LaLu4AgS8 (R3m)

LaLu4AgS8 was derived from Sc5AgS8 (F-43m) by replacing Sc by La, then replacing 80% of the La by In in an ordered pattern, then replacing In by Lu.

We optimised the atoms and lattice with plane-wave r2SCAN in our DFT code, keeping the symmetry. For comparison we relaxed it with the hybrid HSE06 (our DFT code) and PBEsol (our DFT code).

Computing times, on virtual CPUs of a shared AMD EPYC server
Method | k-points | One run
r2SCAN (our DFT code) | 4×4×4 | 98 s on 1 CPU
PBEsol (our DFT code) | 4×4×4 | 54 s on 1 CPU
LAK (VASP) | 4×4×4 | not given
MVS (VASP) | 4×4×4 | not given
LC-ωPBE (our DFT code) | 2×2×2 | 1.7 min on 1 CPU
HSE06 (our DFT code) | 2×2×2 | 73 s on 1 CPU
One run is the wall time to compute the 14-atom cell from scratch, at fixed geometry with those k-points, plus any analysis of its bands, orbitals and charges, which differs between methods. Semilocal runs correct the energies, forces and stresses of LC-ωPBE (our DFT code) and HSE06 (our DFT code) for a coarse k-mesh, and a single run's time leaves them out.

The formation energy's elemental references include the S8 molecule. The HSE06 k-mesh is coarse, which can put its gap about 0.05 eV off.

The crystal is trigonal (R3m). Its primitive cell in extended XYZ format, in Å:
14
Lattice="0.1433 5.6959 5.6959 5.6959 0.1433 5.6959 5.6959 5.6959 0.1433" pbc="T T T"
S 4.482 7.176 4.482
S 4.482 4.482 7.176
S 7.111 7.111 7.111
S 7.176 4.482 4.482
S 4.152 1.481 4.152
S 4.152 4.152 1.481
S 1.545 1.545 1.545
S 1.481 4.152 4.152
Lu 8.627 8.627 8.627
Lu 7.22 4.347 7.22
Lu 7.22 7.22 4.347
Lu 4.347 7.22 7.22
La 4.287 4.287 4.287
Ag 0.046 0.046 0.046

Property | r2SCAN | HSE06 | PBEsol
Band gap (eV) | 2.31 | 2.99 | 1.75
Formation energy (eV/atom) | −2.084 | −2.019 | −1.803
Volume per atom (Å³) | 25.40 | 25.71 | 24.53
Mean static permittivity | n/a | n/a | 13.2
Bulk modulus (GPa) | n/a | n/a | 66
Harmonic-mean electron mass (m_e) | 0.544 | 0.520 | 0.552

In r2SCAN the gap is direct; the valence edge is mainly S p and Ag d. LC-ωPBE typically makes a semiconductor's gap 4.5 eV too wide. The hybrid LC-ωPBE in our DFT code disagrees on the band gap, giving 7.80 eV.

At 0 K, r2SCAN finds no imaginary vibration at the zone centre.